Relaxed structures: PtSb

In PtSb, one Pt atom in 16 was replaced by Ga, Ag or Au. All runs used one cell of 32 atoms, in which the atoms and the lattice relaxed.

Ga substituting for Pt in PtSb (P63/mmc), 1 in 16, relaxed in PBE (VASP):
{"group": "P-3m1", "cell": {"a": 8.485, "c": 11.084}, "sites": [["Ga", "1a", 0, 0, 0], ["Pt", "1b", 0, 0, 0.5], ["Pt", "2c", 0, 0, 0.235], ["Pt", "3e", 0, 0.5, 0], ["Pt", "3f", 0, 0.5, 0.5], ["Pt", "6i", 0.0034, 0.5017, 0.7476], ["Sb", "2d", "1/3", "2/3", 0.1288], ["Sb", "2d", "1/3", "2/3", 0.6191], ["Sb", "6i", 0.1643, 0.3285, 0.3728], ["Sb", "6i", 0.1733, 0.3465, 0.8718]]}

Ag substituting for Pt in PtSb (P63/mmc), 1 in 16, relaxed in PBE (VASP):
{"group": "P-3m1", "cell": {"a": 8.457, "c": 11.148}, "sites": [["Ag", "1a", 0, 0, 0], ["Pt", "1b", 0, 0, 0.5], ["Pt", "2c", 0, 0, 0.2457], ["Pt", "3e", 0, 0.5, 0], ["Pt", "3f", 0, 0.5, 0.5], ["Pt", "6i", 0.0034, 0.5017, 0.7482], ["Sb", "2d", "1/3", "2/3", 0.1258], ["Sb", "2d", "1/3", "2/3", 0.6213], ["Sb", "6i", 0.1656, 0.3311, 0.3744], ["Sb", "6i", 0.1711, 0.3422, 0.8695]]}

Au substituting for Pt in PtSb (P63/mmc), 1 in 16, relaxed in PBE (VASP):
{"group": "P-3m1", "cell": {"a": 8.466, "c": 11.128}, "sites": [["Au", "1a", 0, 0, 0], ["Pt", "1b", 0, 0, 0.5], ["Pt", "2c", 0, 0, 0.2477], ["Pt", "3e", 0, 0.5, 0], ["Pt", "3f", 0, 0.5, 0.5], ["Pt", "6i", 0.0011, 0.5006, 0.7486], ["Sb", "2d", "1/3", "2/3", 0.1255], ["Sb", "2d", "1/3", "2/3", 0.6225], ["Sb", "6i", 0.166, 0.3319, 0.3749], ["Sb", "6i", 0.1708, 0.3416, 0.8705]]}
